Monoclinic TaWNb2V2N6 from first principles

TaWNb2V2N6 was derived from TaNbVN3 (Pm; itself made from NbN by substitution) by replacing 50% of the Ta by W in an ordered pattern.

Method
Structure relaxed by r2SCAN in the program VASP. Relaxed separately: PBE (VASP) and the machine-learned potential SevenNet-0.

Computing times, on virtual CPUs of a shared server
Method | k-points | One run
r2SCAN (VASP) | 6×10×4 | not given
r2SCAN (GPAW) | 6×10×4 | 8.9 min on 8 CPUs
PBE (VASP) | 6×10×4 | not given
TPSS (Quantum ESPRESSO) | 6×10×4 | not given
SevenNet-0 | n/a | under 1 s on 1 CPU
One run is the wall time to compute the 12-atom cell from scratch, at fixed geometry with those k-points, plus any analysis of its bands, orbitals and charges, which differs between methods.

The density of states is a broadened average over interpolated bands, and can be 20% or more from the value at the Fermi level itself.

Structure
The crystal is monoclinic (Pm). Its primitive cell in extended XYZ format, in Å:
12
Lattice="0 -0.0009 4.9731 2.8786 0 0 0 8.4011 0.0009" pbc="T T T"
N 1.439 0.045 1.692
N 1.439 2.73 1.662
N 1.439 5.627 1.669
N 0 0.018 4.115
N 0 2.719 4.14
N 0 5.658 4.129
V 1.439 1.364 3.322
V 1.439 7.039 3.332
Nb 0 7.022 0.821
Nb 1.439 4.196 3.322
W 0 1.382 0.819
Ta 0 4.2 0.821

Stability
At 0 K, SevenNet-0 finds no imaginary vibration in a supercell of 48 atoms. Its r2SCAN energy of mixing from TaNbVN3 and WNbVN3 in the Pm structure is −7 meV/atom.

Properties
Property | r2SCAN | PBE | SevenNet-0
Formation energy (eV/atom) | −1.171 | −0.990 | −0.817
Volume per atom (Å³) | 10.02 | 10.12 | 10.41
Bulk modulus (GPa) | n/a | n/a | 312
Density of states within 0.4 eV of E_F (states/eV per atom) | 0.20 | 0.21 | n/a

It has no band gap in r2SCAN.